Relaxed structures: RhCu5Al6

Films of RhCu5Al6 with (010) faces were cut to different thicknesses. Each has the bulk's composition, and bare surfaces. Indices refer to the conventional cell of the ordered crystal (Cmmm). On the cubic axes of the simpler crystal in which Cu and Rh aren't told apart, (010) is of the type {110}. The in-plane lattice was held at the bulk's, and all atoms relaxed.

RhCu5Al6 (Cmmm), relaxed in PBEsol:
{"group": "Cmmm", "cell": {"a": 4.204, "b": 12.58, "c": 5.859}, "sites": [["Al", "4l", 0, 0.5, 0.255], ["Al", "8n", 0, 0.1674, 0.2475], ["Cu", "2d", 0, 0, 0.5], ["Cu", "4i", 0, 0.3369, 0], ["Cu", "4j", 0, 0.3297, 0.5], ["Rh", "2a", 0, 0, 0]]}

RhCu5Al6 (Cmmm), relaxed in r2SCAN+D3(BJ)-ATM+SOC:
{"group": "Cmmm", "cell": {"a": 4.177, "b": 12.542, "c": 5.869}, "sites": [["Al", "4l", 0, 0.5, 0.2547], ["Al", "8n", 0, 0.1672, 0.2479], ["Cu", "2d", 0, 0, 0.5], ["Cu", "4i", 0, 0.3361, 0], ["Cu", "4j", 0, 0.33, 0.5], ["Rh", "2a", 0, 0, 0]]}

The (010) surface of RhCu5Al6 (Cmmm), 6.3 Å film, relaxed in r2SCAN:
12
Lattice="5.8879 0 0 0 4.1931 0 0 0 17.2844" pbc="T T F"
Cu 2.944 0 6.499
Al 1.49 2.097 6.498
Al 4.398 2.097 6.498
Cu 0 0 6.575
Al 1.482 0 8.642
Al 4.406 0 8.642
Rh 0 2.097 8.642
Cu 2.944 2.097 8.642
Cu 0 0 10.709
Cu 2.944 0 10.786
Al 1.49 2.097 10.787
Al 4.398 2.097 10.787

The (010) surface of RhCu5Al6 (Cmmm), 6.3 Å film, relaxed in PBEsol:
12
Lattice="5.8592 0 0 0 4.2041 0 0 0 17.2844" pbc="T T F"
Cu 2.93 0 6.498
Al 1.477 2.102 6.486
Al 4.382 2.102 6.486
Cu 0 0 6.571
Al 1.472 0 8.642
Al 4.388 0 8.642
Rh 0 2.102 8.642
Cu 2.93 2.102 8.642
Cu 0 0 10.713
Cu 2.93 0 10.786
Al 1.477 2.102 10.798
Al 4.382 2.102 10.798

The (010) surface of RhCu5Al6 (Cmmm), 12.6 Å film, relaxed in r2SCAN:
24
Lattice="5.8879 0 0 0 4.1931 0 0 0 23.5738" pbc="T T F"
Cu 2.944 0 6.371
Cu 0 0 6.52
Al 1.517 2.097 6.496
Al 4.37 2.097 6.496
Al 1.496 0 8.528
Al 4.392 0 8.528
Rh 0 2.097 8.684
Cu 2.944 2.097 8.767
Cu 0 0 10.632
Cu 2.944 0 10.688
Al 1.453 2.097 10.787
Al 4.435 2.097 10.787
Al 1.453 0 12.786
Al 4.435 0 12.786
Cu 0 2.097 12.942
Cu 2.944 2.097 12.886
Cu 2.944 0 14.807
Rh 0 0 14.89
Al 1.496 2.097 15.046
Al 4.392 2.097 15.046
Al 1.517 0 17.078
Al 4.37 0 17.078
Cu 0 2.097 17.054
Cu 2.944 2.097 17.203

The (010) surface of RhCu5Al6 (Cmmm), 12.6 Å film, relaxed in PBEsol:
24
Lattice="5.8592 0 0 0 4.2041 0 0 0 23.5738" pbc="T T F"
Cu 2.93 0 6.366
Cu 0 0 6.512
Al 1.503 2.102 6.484
Al 4.356 2.102 6.484
Al 1.488 0 8.524
Al 4.371 0 8.524
Rh 0 2.102 8.686
Cu 2.93 2.102 8.769
Cu 0 0 10.622
Cu 2.93 0 10.68
Al 1.446 2.102 10.792
Al 4.413 2.102 10.792
Al 1.446 0 12.781
Al 4.413 0 12.781
Cu 2.93 2.102 12.894
Cu 0 2.102 12.952
Cu 2.93 0 14.805
Rh 0 0 14.888
Al 1.488 2.102 15.05
Al 4.371 2.102 15.05
Al 1.503 0 17.09
Al 4.356 0 17.09
Cu 0 2.102 17.062
Cu 2.93 2.102 17.208

The (010) surface of RhCu5Al6 (Cmmm), 18.9 Å film, relaxed in r2SCAN:
36
Lattice="5.8879 0 0 0 4.1931 0 0 0 29.8631" pbc="T T F"
Cu 2.944 0 6.421
Cu 0 0 6.546
Al 1.503 2.097 6.483
Al 4.385 2.097 6.483
Al 1.499 0 8.553
Al 4.389 0 8.553
Rh 0 2.097 8.67
Cu 2.944 2.097 8.709
Cu 0 0 10.656
Al 1.451 2.097 10.741
Al 4.437 2.097 10.741
Cu 2.944 0 10.751
Al 1.458 0 12.812
Al 4.43 0 12.812
Cu 2.944 2.097 12.798
Cu 0 2.097 12.885
Rh 0 0 14.932
Cu 2.944 0 14.932
Al 1.5 2.097 14.932
Al 4.388 2.097 14.932
Cu 0 2.097 16.978
Al 1.458 0 17.052
Al 4.43 0 17.052
Cu 2.944 2.097 17.065
Cu 2.944 0 19.113
Al 1.451 2.097 19.122
Al 4.437 2.097 19.122
Cu 0 0 19.207
Rh 0 2.097 21.193
Cu 2.944 2.097 21.154
Al 1.499 0 21.311
Al 4.389 0 21.311
Cu 0 0 23.317
Cu 2.944 0 23.442
Al 1.503 2.097 23.38
Al 4.385 2.097 23.38

The (010) surface of RhCu5Al6 (Cmmm), 18.9 Å film, relaxed in PBEsol:
36
Lattice="5.8592 0 0 0 4.2041 0 0 0 29.8631" pbc="T T F"
Cu 2.93 0 6.418
Cu 0 0 6.543
Al 1.492 2.102 6.471
Al 4.368 2.102 6.471
Al 1.492 0 8.552
Al 4.367 0 8.552
Rh 0 2.102 8.668
Cu 2.93 2.102 8.707
Cu 0 0 10.648
Al 1.443 2.102 10.743
Al 4.416 2.102 10.743
Cu 2.93 0 10.75
Al 1.45 0 12.809
Al 4.409 0 12.809
Cu 2.93 2.102 12.797
Cu 0 2.102 12.893
Rh 0 0 14.932
Cu 2.93 0 14.932
Al 1.496 2.102 14.932
Al 4.364 2.102 14.932
Cu 0 2.102 16.971
Al 1.45 0 17.054
Al 4.409 0 17.054
Cu 2.93 2.102 17.066
Cu 2.93 0 19.113
Al 1.443 2.102 19.12
Al 4.416 2.102 19.12
Cu 0 0 19.215
Rh 0 2.102 21.195
Cu 2.93 2.102 21.156
Al 1.492 0 21.311
Al 4.367 0 21.311
Cu 0 0 23.32
Cu 2.93 0 23.445
Al 1.492 2.102 23.392
Al 4.368 2.102 23.392

The (010) surface of RhCu5Al6 (Cmmm), 18.9 Å film, relaxed in r2SCAN+D3(BJ)-ATM+SOC:
36
Lattice="5.868 0 0 0 4.1775 0 0 0 29.8631" pbc="T T F"
Cu 2.934 0 6.451
Al 1.497 2.089 6.506
Al 4.371 2.089 6.506
Cu 0 0 6.576
Al 1.495 0 8.578
Al 4.373 0 8.578
Rh 0 2.089 8.69
Cu 2.934 2.089 8.729
Cu 0 0 10.674
Cu 2.934 0 10.766
Al 1.447 2.089 10.757
Al 4.421 2.089 10.757
Al 1.454 0 12.819
Al 4.414 0 12.819
Cu 2.934 2.089 12.806
Cu 0 2.089 12.891
Rh 0 0 14.932
Cu 2.934 0 14.932
Al 1.496 2.089 14.932
Al 4.372 2.089 14.932
Al 1.454 0 17.044
Al 4.414 0 17.044
Cu 0 2.089 16.972
Cu 2.934 2.089 17.057
Cu 2.934 0 19.098
Al 1.447 2.089 19.106
Al 4.421 2.089 19.106
Cu 0 0 19.189
Cu 2.934 2.089 21.134
Rh 0 2.089 21.173
Al 1.495 0 21.285
Al 4.373 0 21.285
Cu 0 0 23.288
Cu 2.934 0 23.413
Al 1.497 2.089 23.357
Al 4.371 2.089 23.357
